Computed properties of Sr2PtAg (R3m)

This crystal was derived from Sr2PtZn (R3m) by replacing Zn by Ag.

How was it computed?
We optimised the atoms and lattice with plane-wave r2SCAN in our DFT code, keeping the symmetry. For comparison we relaxed it with the hybrid HSE06 (our DFT code), PBEsol (our DFT code) and the machine-learned potential PET-MAD-S 1.6.

Computing times, on virtual CPUs of a shared AMD EPYC server
Method | k-points | One run
r2SCAN (our DFT code) | 10×10×10 | 2.3 min on 1 CPU
r2SCAN (VASP) | 10×10×10 | not given
PBEsol (our DFT code) | 10×10×10 | 64 s on 1 CPU
r2SCAN+SOC (our DFT code) | 10×10×10 | 3.2 min on 2 CPUs
rMS-RPBEl (VASP) | 10×10×10 | not given
HSE06 (our DFT code) | 8×8×8 | 76 s on 8 CPUs
PET-MAD-S 1.6 | n/a | under 1 s on 1 CPU
One run is the wall time to compute the 4-atom cell from scratch, at fixed geometry with those k-points, plus any analysis of its bands, orbitals and charges, which differs between methods.

The Fermi velocity is from interpolated bands, which at times puts it 10 to 20% too low. HSE06 tends to make a metal's bands too wide and its moments too large, so a GGA is often nearer to measurement. The density of states is a broadened average over interpolated bands, and can be 20% or more from the value at the Fermi level itself.

Where are the atoms?
data_Sr2PtAg
_symmetry_space_group_name_H-M 'R3m'
_symmetry_Int_Tables_number 160
_cell_length_a 4.623
_cell_length_b 4.623
_cell_length_c 22.833
_cell_angle_alpha 90
_cell_angle_beta 90
_cell_angle_gamma 120
loop_
_atom_site_label
_atom_site_fract_x
_atom_site_fract_y
_atom_site_fract_z
Ag1 0 0 0.2472
Sr1 0 0 0.9966
Sr2 0 0 0.8322
Pt1 0 0 0.5818

What does the calculation predict?
Property | r2SCAN | HSE06 | PBEsol | PET-MAD-S 1.6
Formation energy (eV/atom) | −0.487 | −0.468 | −0.406 | −0.498
Volume per atom (Å³) | 35.21 | 35.51 | 33.72 | 35.15
Bulk modulus (GPa) | n/a | n/a | n/a | 35
Density of states at E_F (states/eV per atom) | 0.64 | 0.57 | 0.62 | n/a
Highest phonon at Γ (cm⁻¹) | n/a | n/a | 174 | 169
Mean Fermi velocity (10⁵ m/s) | 4.8 | 5.0 | 4.6 | n/a

It has no band gap in r2SCAN. It has none in HSE06 either.

What is known of its stability?
At 0 K, PBEsol finds no imaginary vibration at the zone centre.